Tetragonal Rb2Mn3O7 from first principles

The starting structure is that of K2CoV2O7 (P-421m), with V replaced by Mn, Co replaced by Mn, and K replaced by Rb.

VASP relaxed the atoms and the lattice in PBE+U, with PBE PAW potentials (O, Mn_pv, Rb_sv), a 520 eV cutoff, Gaussian smearing of 0.05 eV, U = 3.9 eV on Mn d and 3×3×4 k-points along the computed cell's own vectors. r2SCAN was run once at that geometry, with no U, from the same starting spins. The spins are collinear and spin–orbit coupling is left out, so no moment has an orbital part. An atom's moment is the part within a sphere round it, so the atoms' moments needn't add up to the cell's. In a test, such moments on V to Ni lay typically 0.2 to 0.4 μB from measured ordered moments. In a test, a search of spin orders like the one below ended with antiparallel spins for three in four known antiferromagnets, and with parallel ones for seven in eight ferromagnets.

Computing times, on virtual CPUs of a shared Intel Xeon server
Method | k-points | Work | Runs | Total CPU time
PBE+U (VASP) | 3×3×4 | 1 cell of 24 atoms, relaxed | 5 | 2.7 h
r2SCAN (VASP) | 3×3×4 | 1 cell of 24 atoms, fixed geometry | 1 | 77 min
A total includes any relaxation, mostly from another method's geometry, and further runs for band edges, spin states, other properties or references, whose cells and meshes can differ.

The PBE+U formation energy is against the pure elements, each relaxed by the same method but with no U on Mn. It includes the fitted corrections of Wang et al. (2021) that the Materials Project uses: −0.687 eV for each O and −1.668 eV for each Mn. In a test on known compounds, such values lay typically 0.05 eV per atom from measured enthalpies, and over 0.18 in one case of ten. It doesn't show whether the crystal is stable against other compounds.

The crystal is tetragonal (P-421m). Its 24-atom cell in JSON:
{"lattice_angstrom": [[8.6394, 0.0, 0.0], [0.0, 8.6394, 0.0], [0.0, 0.0, 5.9744]], "species": ["O", "O", "O", "O", "O", "O", "O", "O", "O", "O", "O", "O", "O", "O", "Mn", "Mn", "Mn", "Mn", "Mn", "Mn", "Rb", "Rb", "Rb", "Rb"], "fractional": [[0.0, 0.5, 0.1651], [0.5, 0.0, 0.8349], [0.1375, 0.3625, 0.7739], [0.3625, 0.8625, 0.2261], [0.8625, 0.6375, 0.7739], [0.6375, 0.1375, 0.2261], [0.3102, 0.4214, 0.1664], [0.1898, 0.9214, 0.8336], [0.6898, 0.5786, 0.1664], [0.8102, 0.0786, 0.8336], [0.5786, 0.3102, 0.8336], [0.9214, 0.8102, 0.1664], [0.4214, 0.6898, 0.8336], [0.0786, 0.1898, 0.1664], [0.6364, 0.1364, 0.949], [0.1364, 0.3636, 0.051], [0.3636, 0.8636, 0.949], [0.8636, 0.6364, 0.051], [0.5, 0.5, 0.0], [0.0, 0.0, 0.0], [0.1649, 0.6649, 0.5081], [0.3351, 0.1649, 0.4919], [0.8351, 0.3351, 0.5081], [0.6649, 0.8351, 0.4919]]}

Spin moments in μB, in the same order of atoms:
PBE+U: −0.04 −0.04 0.00 0.00 0.00 0.00 −0.02 −0.02 −0.02 −0.02 −0.02 −0.02 −0.02 −0.02 2.13 2.13 2.13 2.13 4.48 4.48 0.00 0.00 0.00 0.00
r2SCAN: 0.02 0.02 0.10 0.10 0.10 0.10 0.04 0.04 0.04 0.04 0.04 0.04 0.04 0.04 1.90 1.90 1.90 1.90 4.33 4.33 0.00 0.00 0.00 0.00

Net spin moment of the 24-atom cell: PBE+U gives 18.00 μB, r2SCAN gives 17.99 μB
Formation energy: PBE+U gives −1.749 eV/atom
Volume: PBE+U gives 18.58 Å³ per atom

In PBE+U the state given has parallel spins, and a gap at the computed k-points. Its spins started with sizes of 5 μB on Mn. The crystal was first relaxed from a start with parallel spins, and two other patterns of signs were then tried at that geometry. The first state is the one given. The nearest other had antiparallel spins that cancel, and lay 13 meV per atom of Mn above it. An order that wasn't tried may lie lower. The relaxation kept the symmetry of the atoms and their starting spins. Any distortions of under 0.02 Å were then averaged out.